CaMgOS (P63mc)

This crystal was derived from CaZnOS (P63mc) by replacing Zn by Mg.

Method
The geometry is from PBEsol (VASP, 520 eV cutoff) under symmetry constraints. Single-point runs followed with the hybrid HSE06 (VASP). Values from the machine-learned potential MACE-MPA-0 and r2SCAN (GPAW) follow a separate relaxation.

Computing times, on virtual CPUs of a shared Intel Xeon server
Method | k-points | One run
PBEsol (VASP) | 11×11×3 | not given
r2SCAN (GPAW) | 11×11×3 | 3.6 min on 6 CPUs
TM (VASP) | 11×11×3 | not given
HSE06 (VASP) | 6×6×2 | not given
RPA@r2SCAN (VASP) | n/a | not given
MACE-MPA-0 | n/a | under 1 s on 1 CPU
One run is the wall time to compute the 8-atom cell from scratch, at fixed geometry with those k-points, plus any analysis of its bands, orbitals and charges, which differs between methods. The RPA's time for a cell covers about twenty starts of its program, on the primitive cell and several k-meshes, which count as one run.

The formation energy's elemental references include the S8 molecule.

Structure
data_CaMgOS
_symmetry_space_group_name_H-M 'P63mc'
_symmetry_Int_Tables_number 186
_cell_length_a 3.759
_cell_length_b 3.759
_cell_length_c 11.666
_cell_angle_alpha 90
_cell_angle_beta 90
_cell_angle_gamma 120
loop_
_atom_site_label
_atom_site_fract_x
_atom_site_fract_y
_atom_site_fract_z
O1 0 0 0.0615
S1 0.3333 0.6667 0.3191
Ca1 0.6667 0.3333 0.4948
Mg1 0 0 0.2249

Ca has 3 O at 2.31 Å; Mg has 1 O at 1.91 and 3 S at 2.43 Å.

Properties
Band gap (eV): PBEsol gives 3.41, HSE06 gives 4.70, r2SCAN gives 4.19
Formation energy (eV/atom): PBEsol gives −2.286, MACE-MPA-0 gives −2.286, r2SCAN gives −2.477
Volume per atom (Å³): PBEsol gives 17.84, MACE-MPA-0 gives 18.40, r2SCAN gives 18.17
Bulk modulus (GPa): PBEsol gives 73, MACE-MPA-0 gives 65
Harmonic-mean electron mass (m_e): PBEsol gives 0.328, r2SCAN gives 0.355
Harmonic-mean hole mass (m_e): PBEsol gives 0.69, r2SCAN gives 0.76
Shear modulus (GPa): PBEsol gives 36, MACE-MPA-0 gives 35
Debye temperature from elasticity (K): PBEsol gives 472, MACE-MPA-0 gives 467

In PBEsol the gap is direct; the valence edge is mainly S p.

Stability
At 0 K, PBEsol finds no imaginary vibration at the zone centre. The RPA's numerical error is about 5 meV per atom in a crystal with a clear gap and 15 in one without, or at times three times that, so it doesn't resolve smaller differences. In RPA@r2SCAN (VASP), at the PBEsol geometry and so with some strain energy, this crystal's formation energy from the elements is −2.552 eV/atom.